Relaxed structures: Nb4W3C3N4

The amount of Zr in Nb4W3C3N4 was varied, by putting it in place of one W atom (site 3 of 3) in cells of 56 and 28 atoms. In each cell the atoms and the lattice relaxed.

Nb4W3C3N4 (P3m1), relaxed in PBEsol:
{"group": "P3m1", "cell": {"a": 2.923, "c": 19.938}, "sites": [["C", "1a", 0, 0, 0.1417], ["C", "1a", 0, 0, 0.4269], ["C", "1a", 0, 0, 0.5771], ["N", "1a", 0, 0, 0.003], ["N", "1a", 0, 0, 0.2791], ["N", "1a", 0, 0, 0.7139], ["N", "1a", 0, 0, 0.8584], ["Nb", "1b", "1/3", "2/3", 0.3566], ["Nb", "1b", "1/3", "2/3", 0.4995], ["Nb", "1b", "1/3", "2/3", 0.7862], ["Nb", "1b", "1/3", "2/3", 0.9297], ["W", "1b", "1/3", "2/3", 0.0722], ["W", "1b", "1/3", "2/3", 0.2122], ["W", "1b", "1/3", "2/3", 0.6434]]}

Nb4W3C3N4 (P3m1), relaxed in r2SCAN+rVV10:
{"group": "P3m1", "cell": {"a": 2.933, "c": 20.029}, "sites": [["C", "1a", 0, 0, 0.1416], ["C", "1a", 0, 0, 0.4268], ["C", "1a", 0, 0, 0.5776], ["N", "1a", 0, 0, 0.0033], ["N", "1a", 0, 0, 0.2784], ["N", "1a", 0, 0, 0.7139], ["N", "1a", 0, 0, 0.8585], ["Nb", "1b", "1/3", "2/3", 0.3568], ["Nb", "1b", "1/3", "2/3", 0.4995], ["Nb", "1b", "1/3", "2/3", 0.7862], ["Nb", "1b", "1/3", "2/3", 0.9298], ["W", "1b", "1/3", "2/3", 0.0724], ["W", "1b", "1/3", "2/3", 0.2119], ["W", "1b", "1/3", "2/3", 0.6433]]}

Nb4W3C3N4 (P3m1), relaxed in HSE06:
{"group": "P3m1", "cell": {"a": 2.923, "c": 19.944}, "sites": [["C", "1a", 0, 0, 0.1416], ["C", "1a", 0, 0, 0.427], ["C", "1a", 0, 0, 0.5775], ["N", "1a", 0, 0, 0.003], ["N", "1a", 0, 0, 0.2785], ["N", "1a", 0, 0, 0.7141], ["N", "1a", 0, 0, 0.8584], ["Nb", "1b", "1/3", "2/3", 0.357], ["Nb", "1b", "1/3", "2/3", 0.4993], ["Nb", "1b", "1/3", "2/3", 0.7862], ["Nb", "1b", "1/3", "2/3", 0.9296], ["W", "1b", "1/3", "2/3", 0.0722], ["W", "1b", "1/3", "2/3", 0.2121], ["W", "1b", "1/3", "2/3", 0.6434]]}

Zr substituting for W (site 3 of 3) in Nb4W3C3N4 (P3m1), 8.33% Zr, relaxed in r2SCAN:
{"group": "P3m1", "cell": {"a": 5.9, "c": 20.069}, "sites": [["C", "1b", "1/3", "2/3", 0.1417], ["C", "1b", "1/3", "2/3", 0.4253], ["C", "1b", "1/3", "2/3", 0.5776], ["C", "3d", "1/3", "1/6", 0.1417], ["C", "3d", 0.3349, 0.1675, 0.4262], ["C", "3d", 0.3444, 0.1722, 0.5738], ["N", "1b", "1/3", "2/3", 0.0039], ["N", "1b", "1/3", "2/3", 0.278], ["N", "1b", "1/3", "2/3", 0.7139], ["N", "1b", "1/3", "2/3", 0.8594], ["N", "3d", 0.333, 0.1665, 0.278], ["N", "3d", 0.3332, 0.1666, 0.0038], ["N", "3d", 0.3341, 0.1671, 0.8595], ["N", "3d", 0.3407, 0.1704, 0.717], ["Nb", "1a", 0, 0, 0.357], ["Nb", "1a", 0, 0, 0.4987], ["Nb", "1a", 0, 0, 0.7868], ["Nb", "1a", 0, 0, 0.9299], ["Nb", "3d", 0.0002, 0.5001, 0.93], ["Nb", "3d", 0.0003, 0.5002, 0.3568], ["Nb", "3d", 0.501, 0.0019, 0.7865], ["Nb", "3d", 0.5011, 0.0023, 0.4997], ["W", "1a", 0, 0, 0.0726], ["W", "1a", 0, 0, 0.2119], ["W", "3d", 0, 0.5, 0.2119], ["W", "3d", 0.5, 0, 0.0726], ["W", "3d", 0.5001, 0.0002, 0.6424], ["Zr", "1a", 0, 0, 0.6434]]}

Zr substituting for W (site 3 of 3) in Nb4W3C3N4 (P3m1), 8.33% Zr, relaxed in PBEsol:
{"group": "P3m1", "cell": {"a": 5.866, "c": 19.953}, "sites": [["C", "1b", "1/3", "2/3", 0.1417], ["C", "1b", "1/3", "2/3", 0.4254], ["C", "1b", "1/3", "2/3", 0.5772], ["C", "3d", "1/3", "1/6", 0.1417], ["C", "3d", 0.3348, 0.1674, 0.4262], ["C", "3d", 0.3445, 0.1722, 0.5737], ["N", "1b", "1/3", "2/3", 0.0035], ["N", "1b", "1/3", "2/3", 0.2787], ["N", "1b", "1/3", "2/3", 0.714], ["N", "1b", "1/3", "2/3", 0.8592], ["N", "3d", 0.333, 0.1665, 0.2787], ["N", "3d", 0.3332, 0.1666, 0.0034], ["N", "3d", 0.334, 0.167, 0.8593], ["N", "3d", 0.3409, 0.1704, 0.7169], ["Nb", "1a", 0, 0, 0.3567], ["Nb", "1a", 0, 0, 0.4988], ["Nb", "1a", 0, 0, 0.7868], ["Nb", "1a", 0, 0, 0.9299], ["Nb", "3d", 0.0002, 0.5001, 0.9299], ["Nb", "3d", 0.0003, 0.5001, 0.3565], ["Nb", "3d", 0.5009, 0.0017, 0.4997], ["Nb", "3d", 0.5009, 0.0018, 0.7867], ["W", "1a", 0, 0, 0.0724], ["W", "1a", 0, 0, 0.2121], ["W", "3d", 0, 0.5, 0.2121], ["W", "3d", 0.5, 0, 0.0724], ["W", "3d", 0.5003, 0.0006, 0.6428], ["Zr", "1a", 0, 0, 0.6435]]}

Zr substituting for W (site 3 of 3) in Nb4W3C3N4 (P3m1), 8.33% Zr, relaxed in r2SCAN+rVV10:
{"group": "P3m1", "cell": {"a": 5.888, "c": 20.04}, "sites": [["C", "1b", "1/3", "2/3", 0.1417], ["C", "1b", "1/3", "2/3", 0.4253], ["C", "1b", "1/3", "2/3", 0.5775], ["C", "3d", 0.3333, 0.1667, 0.1417], ["C", "3d", 0.3349, 0.1675, 0.4262], ["C", "3d", 0.3443, 0.1721, 0.5738], ["N", "1b", "1/3", "2/3", 0.0039], ["N", "1b", "1/3", "2/3", 0.2781], ["N", "1b", "1/3", "2/3", 0.7139], ["N", "1b", "1/3", "2/3", 0.8594], ["N", "3d", 0.333, 0.1665, 0.2781], ["N", "3d", 0.3332, 0.1666, 0.0038], ["N", "3d", 0.3341, 0.167, 0.8595], ["N", "3d", 0.3407, 0.1704, 0.717], ["Nb", "1a", 0, 0, 0.3569], ["Nb", "1a", 0, 0, 0.4987], ["Nb", "1a", 0, 0, 0.7868], ["Nb", "1a", 0, 0, 0.9299], ["Nb", "3d", 0.0002, 0.5001, 0.93], ["Nb", "3d", 0.0003, 0.5002, 0.3567], ["Nb", "3d", 0.5009, 0.0019, 0.7866], ["Nb", "3d", 0.5011, 0.0021, 0.4997], ["W", "1a", 0, 0, 0.0726], ["W", "1a", 0, 0, 0.2119], ["W", "3d", 0, 0.5, 0.2119], ["W", "3d", 0.5, 0, 0.0726], ["W", "3d", 0.5001, 0.0002, 0.6425], ["Zr", "1a", 0, 0, 0.6434]]}

Zr substituting for W (site 3 of 3) in Nb4W3C3N4 (P3m1), 8.33% Zr, relaxed in HSE06:
{"group": "P3m1", "cell": {"a": 5.867, "c": 19.954}, "sites": [["C", "1b", "1/3", "2/3", 0.1417], ["C", "1b", "1/3", "2/3", 0.4254], ["C", "1b", "1/3", "2/3", 0.5774], ["C", "3d", 0.3333, 0.1667, 0.1417], ["C", "3d", 0.3353, 0.1676, 0.4264], ["C", "3d", 0.3442, 0.1721, 0.5735], ["N", "1b", "1/3", "2/3", 0.0036], ["N", "1b", "1/3", "2/3", 0.2783], ["N", "1b", "1/3", "2/3", 0.714], ["N", "1b", "1/3", "2/3", 0.8594], ["N", "3d", 0.333, 0.1665, 0.2783], ["N", "3d", 0.3332, 0.1666, 0.0035], ["N", "3d", 0.3342, 0.1671, 0.8594], ["N", "3d", 0.3405, 0.1703, 0.7171], ["Nb", "1a", 0, 0, 0.3572], ["Nb", "1a", 0, 0, 0.4987], ["Nb", "1a", 0, 0, 0.7868], ["Nb", "1a", 0, 0, 0.9298], ["Nb", "3d", 0.0002, 0.5001, 0.9299], ["Nb", "3d", 0.0004, 0.5002, 0.357], ["Nb", "3d", 0.501, 0.002, 0.7866], ["Nb", "3d", 0.5013, 0.0027, 0.4997], ["W", "1a", 0, 0, 0.0724], ["W", "1a", 0, 0, 0.2121], ["W", "3d", 0, 0.5, 0.2121], ["W", "3d", 0.0002, 0.5001, 0.6426], ["W", "3d", 0.5, 0, 0.0724], ["Zr", "1a", 0, 0, 0.6432]]}

Zr substituting for W (site 3 of 3) in Nb4W3C3N4 (P3m1), 16.7% Zr, relaxed in r2SCAN:
28
Lattice="2.9591 0 0 -1.4795 2.5626 0 0 0 40.1789" pbc="T T T"
N 1.48 0.854 0.036
W 0 0 1.424
C 1.48 0.854 2.805
W 0 0 4.216
N 1.48 0.854 5.536
Nb 0 0 7.13
C 1.48 0.854 8.486
Nb 0 0 9.992
C 1.48 0.854 11.402
Zr 0 0 12.906
N 1.48 0.854 14.498
Nb 0 0 15.855
N 1.48 0.854 17.326
Nb 0 0 18.73
N 1.48 0.854 20.216
W 0 0 21.592
C 1.48 0.854 22.978
W 0 0 24.383
N 1.48 0.854 25.714
Nb 0 0 27.283
C 1.48 0.854 28.683
Nb 0 0 30.135
C 1.48 0.854 31.703
W 0 0 33.014
N 1.48 0.854 34.429
Nb 0 0 35.874
N 1.48 0.854 37.321
Nb 0 0 38.748

Zr substituting for W (site 3 of 3) in Nb4W3C3N4 (P3m1), 16.7% Zr, relaxed in PBEsol:
28
Lattice="2.9417 0 0 -1.4708 2.5476 0 0 0 39.9452" pbc="T T T"
N 1.471 0.849 0.029
W 0 0 1.41
C 1.471 0.849 2.789
W 0 0 4.195
N 1.471 0.849 5.517
Nb 0 0 7.08
C 1.471 0.849 8.437
Nb 0 0 9.933
C 1.471 0.849 11.333
Zr 0 0 12.838
N 1.471 0.849 14.42
Nb 0 0 15.766
N 1.471 0.849 17.222
Nb 0 0 18.621
N 1.471 0.849 20.093
W 0 0 21.462
C 1.471 0.849 22.846
W 0 0 24.247
N 1.471 0.849 25.58
Nb 0 0 27.119
C 1.471 0.849 28.517
Nb 0 0 29.962
C 1.471 0.849 31.507
W 0 0 32.824
N 1.471 0.849 34.228
Nb 0 0 35.666
N 1.471 0.849 37.1
Nb 0 0 38.519

Zr substituting for W (site 3 of 3) in Nb4W3C3N4 (P3m1), 16.7% Zr, relaxed in r2SCAN+rVV10:
28
Lattice="2.953 0 0 -1.4765 2.5573 0 0 0 40.1204" pbc="T T T"
N 1.476 0.852 0.036
W 0 0 1.421
C 1.476 0.852 2.802
W 0 0 4.211
N 1.476 0.852 5.53
Nb 0 0 7.117
C 1.476 0.852 8.474
Nb 0 0 9.977
C 1.476 0.852 11.385
Zr 0 0 12.888
N 1.476 0.852 14.476
Nb 0 0 15.832
N 1.476 0.852 17.301
Nb 0 0 18.703
N 1.476 0.852 20.187
W 0 0 21.56
C 1.476 0.852 22.945
W 0 0 24.348
N 1.476 0.852 25.679
Nb 0 0 27.241
C 1.476 0.852 28.641
Nb 0 0 30.092
C 1.476 0.852 31.655
W 0 0 32.967
N 1.476 0.852 34.378
Nb 0 0 35.822
N 1.476 0.852 37.266
Nb 0 0 38.691

Zr substituting for W (site 3 of 3) in Nb4W3C3N4 (P3m1), 16.7% Zr, relaxed in HSE06:
28
Lattice="2.9428 0 0 -1.4714 2.5485 0 0 0 39.9521" pbc="T T T"
N 1.471 0.849 0.031
W 0 0 1.413
C 1.471 0.849 2.79
W 0 0 4.198
N 1.471 0.849 5.51
Nb 0 0 7.096
C 1.471 0.849 8.445
Nb 0 0 9.939
C 1.471 0.849 11.341
Zr 0 0 12.831
N 1.471 0.849 14.414
Nb 0 0 15.763
N 1.471 0.849 17.226
Nb 0 0 18.618
N 1.471 0.849 20.095
W 0 0 21.464
C 1.471 0.849 22.846
W 0 0 24.248
N 1.471 0.849 25.572
Nb 0 0 27.131
C 1.471 0.849 28.523
Nb 0 0 29.963
C 1.471 0.849 31.52
W 0 0 32.83
N 1.471 0.849 34.237
Nb 0 0 35.672
N 1.471 0.849 37.11
Nb 0 0 38.527
